Relaxed structures: Ba2SrCaTe4

In Ba2SrCaTe4, every Te atom was replaced by O, S or Se. Each began in the structure of Ba2SrCaTe4, and the atoms and the lattice relaxed within its symmetry.

Ba2SrCaTe4 (P2/m), relaxed in WC (GPAW):
{"group": "P2/m", "cell": {"a": 8.213, "b": 4.745, "c": 8.217, "beta": 109.46}, "sites": [["Ba", "1a", 0, 0, 0], ["Ba", "1e", 0.5, 0.5, 0], ["Ca", "1g", 0.5, 0, 0.5], ["Sr", "1f", 0, 0.5, 0.5], ["Te", "2m", 0.2499, 0, 0.7324], ["Te", "2n", 0.2627, 0.5, 0.2714]]}

Ba2SrCaO4 (P2/m), relaxed in r2SCAN (our DFT code):
{"group": "P2/m", "cell": {"a": 6.422, "b": 3.711, "c": 6.491, "beta": 109.21}, "sites": [["Ba", "1a", 0, 0, 0], ["Ba", "1e", 0.5, 0.5, 0], ["Ca", "1g", 0.5, 0, 0.5], ["O", "2m", 0.2499, 0, 0.7283], ["O", "2n", 0.2635, 0.5, 0.2737], ["Sr", "1f", 0, 0.5, 0.5]]}

Ba2SrCaO4 (P2/m), relaxed in PBEsol (our DFT code):
{"group": "P2/m", "cell": {"a": 6.37, "b": 3.682, "c": 6.435, "beta": 109.22}, "sites": [["Ba", "1a", 0, 0, 0], ["Ba", "1e", 0.5, 0.5, 0], ["Ca", "1g", 0.5, 0, 0.5], ["O", "2m", 0.25, 0, 0.729], ["O", "2n", 0.2631, 0.5, 0.273], ["Sr", "1f", 0, 0.5, 0.5]]}

Ba2SrCaSe4 (P2/m), relaxed in WC (GPAW):
{"group": "P2/m", "cell": {"a": 7.72, "b": 4.459, "c": 7.734, "beta": 109.43}, "sites": [["Ba", "1a", 0, 0, 0], ["Ba", "1e", 0.5, 0.5, 0], ["Ca", "1g", 0.5, 0, 0.5], ["Se", "2m", 0.2496, 0, 0.7316], ["Se", "2n", 0.2628, 0.5, 0.272], ["Sr", "1f", 0, 0.5, 0.5]]}

Ba2SrCaSe4 (P2/m), held on the lattice of Ba2SrCaTe4, relaxed in r2SCAN (our DFT code):
{"group": "P2/m", "cell": {"a": 8.33, "b": 4.811, "c": 8.345, "beta": 109.43}, "sites": [["Ba", "1a", 0, 0, 0], ["Ba", "1e", 0.5, 0.5, 0], ["Ca", "1g", 0.5, 0, 0.5], ["Se", "2m", 0.2496, 0, 0.735], ["Se", "2n", 0.2604, 0.5, 0.2681], ["Sr", "1f", 0, 0.5, 0.5]]}

Ba2SrCaSe4 (P2/m), held on the lattice of Ba2SrCaTe4, relaxed in PBEsol (our DFT code):
{"group": "P2/m", "cell": {"a": 8.2, "b": 4.737, "c": 8.207, "beta": 109.46}, "sites": [["Ba", "1a", 0, 0, 0], ["Ba", "1e", 0.5, 0.5, 0], ["Ca", "1g", 0.5, 0, 0.5], ["Se", "2m", 0.2498, 0, 0.7354], ["Se", "2n", 0.2603, 0.5, 0.2677], ["Sr", "1f", 0, 0.5, 0.5]]}
